Relaxed structures: SnGeS2Te2

Hydrostatic pressure was applied to SnGeS2Te2. The atoms and the lattice relaxed at each pressure.

SnGeS2Te2 (Pm), unstable to distortion according to a learned potential, relaxed in PBE+D3 (CP2K) (doubtful: this method may have relaxed the cell to another structure than the given one):
{"group": "Pm", "cell": {"a": 6.113, "b": 3.926, "c": 7.131, "beta": 101.57}, "sites": [["Ge", "1b", 0.3477, 0.5, 0.9355], ["S", "1a", 0.1501, 0, 0.7589], ["S", "1b", 0.6379, 0.5, 0.7419], ["Sn", "1a", 0.8417, 0, 0.952], ["Te", "1a", 0.4423, 0, 0.3231], ["Te", "1b", 0.0804, 0.5, 0.2887]]}

SnGeS2Te2 (Pm), at 1.5 GPa, relaxed in PBE+D3(BJ) (GPAW):
{"group": "Pm", "cell": {"a": 5.848, "b": 3.772, "c": 6.459, "beta": 95.87}, "sites": [["Ge", "1b", 0.3355, 0.5, 0.9414], ["S", "1a", 0.159, 0, 0.7396], ["S", "1b", 0.6503, 0.5, 0.7336], ["Sn", "1a", 0.831, 0, 0.9721], ["Te", "1a", 0.48, 0, 0.3007], ["Te", "1b", 0.0441, 0.5, 0.3126]]}

SnGeS2Te2 (Pm), at 1.5 GPa, relaxed in r2SCAN+D3(BJ) (VASP):
{"group": "Pm", "cell": {"a": 5.9, "b": 3.792, "c": 6.658, "beta": 95.96}, "sites": [["Ge", "1b", 0.3393, 0.5, 0.9353], ["S", "1a", 0.1579, 0, 0.7503], ["S", "1b", 0.6568, 0.5, 0.748], ["Sn", "1a", 0.8349, 0, 0.9769], ["Te", "1a", 0.4661, 0, 0.2881], ["Te", "1b", 0.045, 0.5, 0.3013]]}

SnGeS2Te2 (Pm), at 1.5 GPa, relaxed in PBE+D3 (CP2K):
{"group": "Pm", "cell": {"a": 5.931, "b": 3.836, "c": 6.676, "beta": 97.32}, "sites": [["Ge", "1b", 0.335, 0.5, 0.932], ["S", "1a", 0.1517, 0, 0.7442], ["S", "1b", 0.647, 0.5, 0.7384], ["Sn", "1a", 0.8314, 0, 0.9719], ["Te", "1a", 0.4704, 0, 0.3026], ["Te", "1b", 0.0645, 0.5, 0.3109]]}

SnGeS2Te2 (Pm), at 3 GPa, relaxed in PBE+D3(BJ) (GPAW) (doubtful):
{"group": "Pm", "cell": {"a": 6.012, "b": 3.628, "c": 6.259, "beta": 93.47}, "sites": [["Ge", "1b", 0.3413, 0.5, 0.9488], ["S", "1a", 0.1663, 0, 0.7342], ["S", "1b", 0.653, 0.5, 0.7271], ["Sn", "1a", 0.8338, 0, 0.9738], ["Te", "1a", 0.4779, 0, 0.2963], ["Te", "1b", 0.0278, 0.5, 0.3198]]}

SnGeS2Te2 (Pm), at 3 GPa, relaxed in r2SCAN+D3(BJ) (VASP) (doubtful: it relaxed to a cell whose proportions differ from the given one's by over 8%):
{"group": "Pm", "cell": {"a": 6.123, "b": 3.603, "c": 6.405, "beta": 91.49}, "sites": [["Ge", "1b", 0.9765, 0.5, 0.6665], ["S", "1a", 0.7509, 0, 0.8198], ["S", "1b", 0.7367, 0.5, 0.3409], ["Sn", "1a", 0.9675, 0, 0.1686], ["Te", "1a", 0.2772, 0, 0.5122], ["Te", "1b", 0.2912, 0.5, 0.992]]}

SnGeS2Te2 (Pm), at 3 GPa, relaxed in PBE+D3 (CP2K):
{"group": "Pm", "cell": {"a": 5.869, "b": 3.794, "c": 6.48, "beta": 96.51}, "sites": [["Ge", "1b", 0.3351, 0.5, 0.9368], ["S", "1a", 0.1559, 0, 0.7389], ["S", "1b", 0.6468, 0.5, 0.7317], ["Sn", "1a", 0.83, 0, 0.9728], ["Te", "1a", 0.4806, 0, 0.3048], ["Te", "1b", 0.0517, 0.5, 0.315]]}

SnGeS2Te2 (Pm), at 4.5 GPa, relaxed in PBE+D3(BJ) (GPAW):
{"group": "Pm", "cell": {"a": 5.714, "b": 3.751, "c": 6.251, "beta": 96.32}, "sites": [["Ge", "1b", 0.3361, 0.5, 0.9488], ["S", "1a", 0.1628, 0, 0.7334], ["S", "1b", 0.6465, 0.5, 0.7243], ["Sn", "1a", 0.8311, 0, 0.9688], ["Te", "1a", 0.4917, 0, 0.3069], ["Te", "1b", 0.0318, 0.5, 0.3178]]}

SnGeS2Te2 (Pm), at 4.5 GPa, relaxed in r2SCAN+D3(BJ) (VASP):
{"group": "Pm", "cell": {"a": 5.783, "b": 3.815, "c": 6.352, "beta": 101.0}, "sites": [["Ge", "1b", 0.3333, 0.5, 0.9523], ["S", "1a", 0.1427, 0, 0.7438], ["S", "1b", 0.6248, 0.5, 0.7378], ["Sn", "1a", 0.8316, 0, 0.9711], ["Te", "1a", 0.5165, 0, 0.2909], ["Te", "1b", 0.0511, 0.5, 0.3042]]}

SnGeS2Te2 (Pm), at 4.5 GPa, relaxed in PBE+D3 (CP2K):
{"group": "Pm", "cell": {"a": 5.805, "b": 3.775, "c": 6.357, "beta": 96.31}, "sites": [["Ge", "1b", 0.3358, 0.5, 0.9412], ["S", "1a", 0.1594, 0, 0.7355], ["S", "1b", 0.6461, 0.5, 0.7266], ["Sn", "1a", 0.8302, 0, 0.9715], ["Te", "1a", 0.4868, 0, 0.3076], ["Te", "1b", 0.0417, 0.5, 0.3176]]}

SnGeS2Te2 (Pm), at 6 GPa, relaxed in PBE+D3(BJ) (GPAW):
{"group": "Pm", "cell": {"a": 5.654, "b": 3.745, "c": 6.183, "beta": 96.61}, "sites": [["Ge", "1b", 0.3362, 0.5, 0.9511], ["S", "1a", 0.164, 0, 0.7308], ["S", "1b", 0.6451, 0.5, 0.7211], ["Sn", "1a", 0.8313, 0, 0.9676], ["Te", "1a", 0.495, 0, 0.3093], ["Te", "1b", 0.0284, 0.5, 0.3202]]}

SnGeS2Te2 (Pm), at 6 GPa, relaxed in r2SCAN+D3(BJ) (VASP):
{"group": "Pm", "cell": {"a": 5.739, "b": 3.806, "c": 6.256, "beta": 100.55}, "sites": [["Ge", "1b", 0.334, 0.5, 0.9541], ["S", "1a", 0.147, 0, 0.7411], ["S", "1b", 0.6267, 0.5, 0.7343], ["Sn", "1a", 0.8318, 0, 0.9697], ["Te", "1a", 0.5148, 0, 0.2938], ["Te", "1b", 0.0458, 0.5, 0.3069]]}

SnGeS2Te2 (Pm), at 6 GPa, relaxed in PBE+D3 (CP2K):
{"group": "Pm", "cell": {"a": 5.753, "b": 3.757, "c": 6.269, "beta": 96.14}, "sites": [["Ge", "1b", 0.3368, 0.5, 0.9446], ["S", "1a", 0.1625, 0, 0.7329], ["S", "1b", 0.646, 0.5, 0.7225], ["Sn", "1a", 0.8306, 0, 0.9701], ["Te", "1a", 0.4896, 0, 0.3099], ["Te", "1b", 0.0345, 0.5, 0.3199]]}
